Computed properties of VRuPdAu (Pmmm)

This crystal was modelled from VRuPt2 (P4/mmm) by replacing 50% of the Pt by Au in an ordered pattern, then replacing Pt by Pd.

How was it computed?
Structure relaxed by r2SCAN in our DFT code. Also run on that structure: LDA (VASP). Relaxed separately: PBEsol (our DFT code) and the machine-learned potential PET-OMat-S.

Computing times, on virtual CPUs of a shared Intel Xeon server
Method | k-points | One run
r2SCAN (our DFT code) | 9×9×9 | 2.4 min on 1 CPU
PBEsol (our DFT code) | 9×9×9 | 2 min on 1 CPU
LDA (VASP) | 9×9×9 | not given
r2SCAN (our DFT code, second run) | 9×9×9 | 2.6 min on 1 CPU
RPA@PBEsol (VASP) | n/a | not given
PET-OMat-S | n/a | under 1 s on 1 CPU
PBEsol+DMFT (w2dynamics) | 12×12×12 | not given
One run is the wall time to compute the 4-atom cell from scratch, at fixed geometry with those k-points, plus any analysis of its bands, orbitals and charges, which differs between methods. The RPA's time for a cell covers about twenty starts of its program, on the primitive cell and several k-meshes, which count as one run. DMFT's k-points and times are for primitive cells, which can have fewer atoms, and one run covers its bands and all the iterations of its loop.

A machine-learned potential finds that this structure, once disturbed, distorts and gains at least 61 meV per atom. r2SCAN tends to overstate a metal's moments. The density of states is a broadened average over interpolated bands, and can be 20% or more from the value at the Fermi level itself. The spins were started parallel, and another order may lie lower.

What does the calculation predict?
Property | Method and value
Formation energy (eV/atom) | PBEsol gives −0.046, PET-OMat-S gives −0.031
Spin moment per atom (μB) | PBEsol gives 0.09, LDA gives 0.09
Volume per atom (Å³) | PBEsol gives 14.32, PET-OMat-S gives 14.89
Bulk modulus (GPa) | PBEsol gives 236, PET-OMat-S gives 197
Density of states at E_F (states/eV per atom) | PBEsol gives 0.86, LDA gives 0.91
Shear modulus (GPa) | PBEsol gives 112, PET-OMat-S gives 98
Debye temperature from elasticity (K) | PBEsol gives 399, PET-OMat-S gives 376
Highest phonon at Γ (cm⁻¹) | PBEsol gives 224, PET-OMat-S gives 210

Dynamical mean-field theory (PBEsol+DMFT in w2dynamics; U = 5.1 eV and J = 0.7 eV on Pd d; U = 4.7 eV and J = 0.62 eV on Ru d; U = 4.9 eV and J = 0.64 eV on V d) describes the paramagnet at 600 K. Such results depend on U and J. The paramagnet is a Fermi liquid. It has a mass enhancement of 1.6 and no large unscreened d moment.

What is known of its stability?
At 0 K, r2SCAN finds no imaginary vibration at the zone centre, though PBEsol finds it unstable, with imaginary vibration at the zone centre (down to 57i cm⁻¹). The RPA's numerical error is about 5 meV per atom in a crystal with a clear gap and 15 in one without (40 in a magnetic metal), or at times three times that, so it doesn't resolve smaller differences. In RPA@PBEsol (VASP), at the r2SCAN geometry and so with some strain energy, this crystal's formation energy from the elements is −0.082 eV/atom.

Where are the atoms?
The crystal is orthorhombic, Pmmm (No. 47), with a = 3.782 Å, b = 3.840 Å, c = 4.098 Å. Its sites are V 1a (0, 0, 0); Ru 1f (1/2, 1/2, 0); Au 1g (0, 1/2, 1/2); Pd 1d (1/2, 0, 1/2).